Crystal record: Rb2Ca2PAs (P4mm)

This crystal was derived from K2Ca2PAs (P4mm) by replacing K by Rb.

VASP relaxed the cell in HSE06, with PBE PAW potentials (P, Ca_sv, As, Rb_sv), a 450 eV cutoff, Gaussian smearing of 0.02 eV, 25% exact exchange screened at 0.2 1/Å, and energies, forces and stresses corrected to twice the k-points along each axis by r2SCAN's change. A copy was also relaxed with r2SCAN (VASP) and the machine-learned potential PET-OMat-S.

Computing times, on virtual CPUs of a shared Intel Xeon server
Method | k-points | One run
HSE06 (VASP) | 5×5×3 | not given
r2SCAN (VASP) | 6×6×4 | not given
MS2 (GPAW) | 6×6×4 | 3.2 min on 2 CPUs
r2SCANh (VASP) | 3×3×2 | not given
PET-OMat-S | n/a | under 1 s on 1 CPU
One run is the wall time to compute the 6-atom cell from scratch, at fixed geometry with those k-points, plus any analysis of its bands, orbitals and charges, which differs between methods. Semilocal runs correct the energies, forces and stresses of HSE06 (VASP) for a coarse k-mesh, and a single run's time leaves them out.

The formation energy's elemental references include orthorhombic P.

Band gap (eV): HSE06 gives 2.14, r2SCAN gives 1.94
Formation energy (eV/atom): HSE06 gives −0.897, r2SCAN gives −1.001, PET-OMat-S gives −0.814
Volume per atom (Å³): HSE06 gives 34.18, r2SCAN gives 34.08, PET-OMat-S gives 34.65
Bulk modulus (GPa): PET-OMat-S gives 21
Harmonic-mean electron mass (m_e): r2SCAN gives 0.274

In HSE06 the gap is indirect. Local-orbital PBEsol+D3 in the program GPAW disagrees on the band gap, giving 1.26 eV. LDA in the program GPAW disagrees on the volume per atom, giving 31.43 Å³.

At 0 K, PBEsol in the program VASP finds no imaginary vibration at the zone centre.

data_Rb2Ca2PAs
_symmetry_space_group_name_H-M 'P4mm'
_symmetry_Int_Tables_number 99
_cell_length_a 5.106
_cell_length_b 5.106
_cell_length_c 7.865
_cell_angle_alpha 90
_cell_angle_beta 90
_cell_angle_gamma 90
loop_
_atom_site_label
_atom_site_fract_x
_atom_site_fract_y
_atom_site_fract_z
P1 0.5 0.5 0.8043
Rb1 0 0 0.9978
Rb2 0.5 0.5 0.2487
Ca1 0 0.5 0.6287
As1 0 0 0.438